Relaxed structures: W3MoSSe7

One point defect at a time was put into W3MoSSe7: Se vacancy (site 2 of 7); W vacancy (site 1 of 3); W vacancy (site 2 of 3). The perfect cell has 36 atoms. Its lattice was held, and the atoms relaxed.

W3MoSSe7 (P3m1), relaxed in r2SCAN+D3(BJ) (VASP):
{"group": "P3m1", "cell": {"a": 3.282, "c": 25.954}, "sites": [["Mo", "1c", "2/3", "1/3", 0.3723], ["S", "1c", "2/3", "1/3", 0.1876], ["Se", "1b", "1/3", "2/3", 0.3082], ["Se", "1b", "1/3", "2/3", 0.4364], ["Se", "1b", "1/3", "2/3", 0.812], ["Se", "1b", "1/3", "2/3", 0.9408], ["Se", "1c", "2/3", "1/3", 0.0646], ["Se", "1c", "2/3", "1/3", 0.5597], ["Se", "1c", "2/3", "1/3", 0.6885], ["W", "1b", "1/3", "2/3", 0.1294], ["W", "1b", "1/3", "2/3", 0.6241], ["W", "1c", "2/3", "1/3", 0.8764]]}

A neutral Se vacancy (site 2 of 7) in W3MoSSe7 (P3m1), 36-atom cell, relaxed in r2SCAN+D3(BJ) (VASP):
{"group": "P31m", "cell": {"a": 5.685, "c": 25.954}, "sites": [["Mo", "3c", 0, 0.6667, 0.6273], ["S", "3c", 0, 0.6667, 0.8122], ["Se", "1a", 0, 0, 0.0583], ["Se", "1a", 0, 0, 0.5632], ["Se", "1a", 0, 0, 0.6914], ["Se", "2b", "1/3", "2/3", 0.0618], ["Se", "2b", "1/3", "2/3", 0.1886], ["Se", "2b", "1/3", "2/3", 0.5632], ["Se", "2b", "1/3", "2/3", 0.6914], ["Se", "3c", 0, 0.6665, 0.4397], ["Se", "3c", 0, 0.6665, 0.9353], ["Se", "3c", 0, 0.6673, 0.3108], ["W", "1a", 0, 0, 0.3753], ["W", "1a", 0, 0, 0.8705], ["W", "2b", "1/3", "2/3", 0.3751], ["W", "2b", "1/3", "2/3", 0.8705], ["W", "3c", 0, 0.6828, 0.1247]]}

A neutral Se vacancy (site 2 of 7) in W3MoSSe7 (P3m1), 36-atom cell, relaxed in PBE+D3(BJ) (VASP):
{"group": "P31m", "cell": {"a": 5.652, "c": 25.395}, "sites": [["Mo", "3c", 0, 0.6667, 0.6272], ["S", "3c", 0, 0.6667, 0.8105], ["Se", "1a", 0, 0, 0.0558], ["Se", "1a", 0, 0, 0.5611], ["Se", "1a", 0, 0, 0.6934], ["Se", "2b", "1/3", "2/3", 0.0594], ["Se", "2b", "1/3", "2/3", 0.1906], ["Se", "2b", "1/3", "2/3", 0.5611], ["Se", "2b", "1/3", "2/3", 0.6934], ["Se", "3c", 0, 0.6665, 0.4422], ["Se", "3c", 0, 0.6665, 0.9376], ["Se", "3c", 0, 0.6674, 0.3088], ["W", "1a", 0, 0, 0.3756], ["W", "1a", 0, 0, 0.8705], ["W", "2b", "1/3", "2/3", 0.3754], ["W", "2b", "1/3", "2/3", 0.8705], ["W", "3c", 0, 0.682, 0.1245]]}

A neutral W vacancy (site 1 of 3) in W3MoSSe7 (P3m1), 36-atom cell, spin-polarized, relaxed in r2SCAN+D3(BJ) (VASP):
{"group": "P31m", "cell": {"a": 5.685, "c": 25.954}, "sites": [["Mo", "3c", 0, 0.6662, 0.6269], ["S", "3c", 0, 0.6667, 0.812], ["Se", "1a", 0, 0, 0.06], ["Se", "1a", 0, 0, 0.1888], ["Se", "1a", 0, 0, 0.5628], ["Se", "1a", 0, 0, 0.6909], ["Se", "2b", "1/3", "2/3", 0.0599], ["Se", "2b", "1/3", "2/3", 0.1889], ["Se", "2b", "1/3", "2/3", 0.5627], ["Se", "2b", "1/3", "2/3", 0.691], ["Se", "3c", 0, 0.6631, 0.313], ["Se", "3c", 0, 0.6637, 0.4398], ["Se", "3c", 0, 0.6667, 0.935], ["W", "1a", 0, 0, 0.8701], ["W", "2b", "1/3", "2/3", 0.3767], ["W", "2b", "1/3", "2/3", 0.8701], ["W", "3c", 0, 0.6662, 0.1243]]}

A neutral W vacancy (site 1 of 3) in W3MoSSe7 (P3m1), 36-atom cell, spin-polarized, relaxed in PBE+D3(BJ) (VASP):
{"group": "P31m", "cell": {"a": 5.652, "c": 25.395}, "sites": [["Mo", "3c", 0, 0.6659, 0.627], ["S", "3c", 0, 0.6667, 0.8102], ["Se", "1a", 0, 0, 0.0575], ["Se", "1a", 0, 0, 0.1906], ["Se", "1a", 0, 0, 0.561], ["Se", "1a", 0, 0, 0.6931], ["Se", "2b", "1/3", "2/3", 0.0573], ["Se", "2b", "1/3", "2/3", 0.191], ["Se", "2b", "1/3", "2/3", 0.5606], ["Se", "2b", "1/3", "2/3", 0.6932], ["Se", "3c", 0, 0.6667, 0.9374], ["Se", "3c", 0, 0.6736, 0.3114], ["Se", "3c", 0, 0.6737, 0.4414], ["W", "1a", 0, 0, 0.8702], ["W", "2b", "1/3", "2/3", 0.3766], ["W", "2b", "1/3", "2/3", 0.8702], ["W", "3c", 0, 0.6659, 0.124]]}

A neutral W vacancy (site 2 of 3) in W3MoSSe7 (P3m1), 36-atom cell, spin-polarized, relaxed in r2SCAN+D3(BJ) (VASP):
{"group": "P31m", "cell": {"a": 5.685, "c": 25.954}, "sites": [["Mo", "1a", 0, 0, 0.6282], ["Mo", "2b", "1/3", "2/3", 0.6282], ["S", "1a", 0, 0, 0.8128], ["S", "2b", "1/3", "2/3", 0.8127], ["Se", "1a", 0, 0, 0.3107], ["Se", "1a", 0, 0, 0.4394], ["Se", "1a", 0, 0, 0.9357], ["Se", "2b", "1/3", "2/3", 0.3106], ["Se", "2b", "1/3", "2/3", 0.4396], ["Se", "2b", "1/3", "2/3", 0.9358], ["Se", "3c", 0, 0.3333, 0.5641], ["Se", "3c", 0, 0.3333, 0.6923], ["Se", "3c", 0, 0.337, 0.187], ["Se", "3c", 0, 0.3372, 0.0602], ["W", "2b", "1/3", "2/3", 0.1239], ["W", "3c", 0, 0.3337, 0.8708], ["W", "3c", 0, 0.3338, 0.375]]}

A neutral W vacancy (site 2 of 3) in W3MoSSe7 (P3m1), 36-atom cell, spin-polarized, relaxed in PBE+D3(BJ) (VASP):
{"group": "P31m", "cell": {"a": 5.652, "c": 25.395}, "sites": [["Mo", "1a", 0, 0, 0.6281], ["Mo", "2b", "1/3", "2/3", 0.6281], ["S", "1a", 0, 0, 0.8107], ["S", "2b", "1/3", "2/3", 0.8106], ["Se", "1a", 0, 0, 0.3088], ["Se", "1a", 0, 0, 0.4418], ["Se", "1a", 0, 0, 0.9375], ["Se", "2b", "1/3", "2/3", 0.3083], ["Se", "2b", "1/3", "2/3", 0.442], ["Se", "2b", "1/3", "2/3", 0.9379], ["Se", "3c", 0, 0.3255, 0.0588], ["Se", "3c", 0, 0.326, 0.1888], ["Se", "3c", 0, 0.3333, 0.5618], ["Se", "3c", 0, 0.3333, 0.6942], ["W", "2b", "1/3", "2/3", 0.1241], ["W", "3c", 0, 0.3339, 0.8705], ["W", "3c", 0, 0.3342, 0.3752]]}
